Computed properties of CdTi2C (R-3m)

This crystal was derived from MgTi2C (R-3m) by replacing Mg by Cd.

How was it computed?
The geometry is from r2SCAN (VASP, 520 eV cutoff) under symmetry constraints. Values from PBEsol (VASP) and the machine-learned potential PET-OMat-S follow a separate relaxation.

Computing times, on virtual CPUs of a shared AMD EPYC server
Method | k-points | One run
r2SCAN (VASP) | 13×13×13 | 3.3 min on 2 CPUs
PBEsol (VASP) | 13×13×13 | 3.4 min on 1 CPU
MS0 (VASP) | 13×13×13 | 5.6 min on 2 CPUs
RPA@PBEsol (VASP) | n/a | 34 min on 16 CPUs
PET-OMat-S | n/a | under 1 s on 1 CPU
One run is the wall time to compute the 4-atom cell from scratch, at fixed geometry with those k-points, plus any analysis of its bands, orbitals and charges, which differs between methods. The RPA's time for a cell covers about twenty starts of its program, on the primitive cell and several k-meshes, which count as one run.

The formation energy's elemental references include diamond-cubic C. The Fermi velocity is from interpolated bands, which at times puts it 10 to 20% too low. The density of states is a broadened average over interpolated bands, and can be 20% or more from the value at the Fermi level itself.

Where are the atoms?
Trigonal, R-3m (No. 166, hexagonal axes), with a = 3.092 Å, c = 21.625 Å
C 3b (0, 0, 1/2)
Cd 3a (0, 0, 0)
Ti 6c (0, 0, 0.2189)

What does the calculation predict?
Formation energy (eV/atom): r2SCAN gives −0.672, PBEsol gives −0.623, PET-OMat-S gives −0.592
Volume per atom (Å³): r2SCAN gives 14.92, PBEsol gives 14.51, PET-OMat-S gives 15.17
Bulk modulus (GPa): PET-OMat-S gives 113
Density of states at E_F (states/eV per atom): r2SCAN gives 0.48, PBEsol gives 0.50
Mean Fermi velocity (10⁵ m/s): r2SCAN gives 3.6, PBEsol gives 3.2

It has no band gap in r2SCAN, and the states at the Fermi level are mainly Ti d.

What has been measured?
A sample of this composition has been made, with a cell that fits P63/mmc (quoted by Roknuzzaman et al., 2015).

What is known of its stability?
At 0 K, PET-OMat-S finds no imaginary vibration in a supercell of 64 atoms. The RPA's numerical error is about 5 meV per atom in a crystal with a clear gap and 15 in one without, or at times three times that, so it doesn't resolve smaller differences. In RPA@PBEsol (VASP), at the r2SCAN geometry and so with some strain energy, this crystal's formation energy from the elements is −0.597 eV/atom.